Trigonal ZrTa5C6 from first principles

The starting structure is that of TaC (Fm-3m), with 1/6 of the Ta replaced by Zr in one ordered arrangement.

How was it computed?
Quantum ESPRESSO relaxed the cell in PBE, with SPMS 1.0 norm-conserving PBE pseudopotentials, cutoffs of 80 Ry for the orbitals and 320 Ry for the density, and Gaussian smearing of 0.1 eV. A copy was also relaxed with the machine-learned potential PET-OMAD-S.

Computing times, on virtual CPUs of a shared server
Method | k-points | One run
PBE (Quantum ESPRESSO) | 11×11×2 | 2.9 min on 8 CPUs
r2SCAN (VASP) | 11×11×2 | not given
PET-OMAD-S | n/a | under 1 s on 1 CPU
One run is the wall time to compute the 12-atom cell from scratch, at fixed geometry with those k-points, plus any analysis of its bands, orbitals and charges, which differs between methods.

The density of states is a broadened average over interpolated bands, and can be 20% or more from the value at the Fermi level itself. The formation energy's elemental references include diamond-cubic C.

Where are the atoms?
The crystal is trigonal (P-3m1). Its primitive cell in extended XYZ format, in Å:
12
Lattice="3.1889 0 0 -1.5944 2.7616 0 0 0 15.6319" pbc="T T T"
C 0 1.841 14.349
C 0 0 11.784
C 1.594 0.921 9.236
C 0 1.841 6.396
C 0 0 3.848
C 1.594 0.921 1.283
Zr 0 0 7.816
Ta 0 0 0
Ta 1.594 0.921 13.061
Ta 0 1.841 10.488
Ta 1.594 0.921 5.144
Ta 0 1.841 2.571

What does the calculation predict?
Formation energy (eV/atom): PBE gives −0.717, PET-OMAD-S gives −0.757
Volume per atom (Å³): PBE gives 11.47, PET-OMAD-S gives 11.19
Bulk modulus (GPa): PET-OMAD-S gives 290
Density of states within 0.4 eV of E_F (states/eV per atom): PBE gives 0.30

It has no band gap in PBE.

What is known of its stability?
At 0 K, PET-OMAD-S finds no imaginary vibration in a supercell of 48 atoms.